Relaxed structures: Pb2SnS2Te

In Pb2SnS2Te, every Pb atom was replaced by Ge or Cd. Each began in the structure of Pb2SnS2Te, and the atoms and the lattice relaxed within its symmetry.

Pb2SnS2Te (P-3m1), relaxed in PBEsol (VASP):
{"group": "P-3m1", "cell": {"a": 4.261, "c": 10.428}, "sites": [["Pb", "2d", "1/3", "2/3", 0.3067], ["S", "2d", "1/3", "2/3", 0.8512], ["Sn", "1a", 0, 0, 0], ["Te", "1b", 0, 0, 0.5]]}

Ge2SnS2Te (P-3m1), unstable to distortion according to a learned potential, relaxed in PBEsol (VASP):
{"group": "P-3m1", "cell": {"a": 4.011, "c": 9.776}, "sites": [["Ge", "2d", "1/3", "2/3", 0.3177], ["S", "2d", "1/3", "2/3", 0.8294], ["Sn", "1a", 0, 0, 0], ["Te", "1b", 0, 0, 0.5]]}

Cd2SnS2Te (P-3m1), unstable to distortion according to a learned potential, relaxed in PBEsol (VASP):
{"group": "P-3m1", "cell": {"a": 4.073, "c": 9.777}, "sites": [["Cd", "2d", "1/3", "2/3", 0.3169], ["S", "2d", "1/3", "2/3", 0.8319], ["Sn", "1a", 0, 0, 0], ["Te", "1b", 0, 0, 0.5]]}

Cd2SnS2Te (P-3m1), held on the lattice of Pb2SnS2Te, relaxed in r2SCAN (VASP):
{"group": "P-3m1", "cell": {"a": 4.319, "c": 10.558}, "sites": [["Cd", "2d", "1/3", "2/3", 0.3192], ["S", "2d", "1/3", "2/3", 0.8307], ["Sn", "1a", 0, 0, 0], ["Te", "1b", 0, 0, 0.5]]}

Cd2SnS2Te (P-3m1), held on the lattice of Pb2SnS2Te, relaxed in PBEsol (VASP):
{"group": "P-3m1", "cell": {"a": 4.261, "c": 10.426}, "sites": [["Cd", "2d", "1/3", "2/3", 0.3181], ["S", "2d", "1/3", "2/3", 0.831], ["Sn", "1a", 0, 0, 0], ["Te", "1b", 0, 0, 0.5]]}
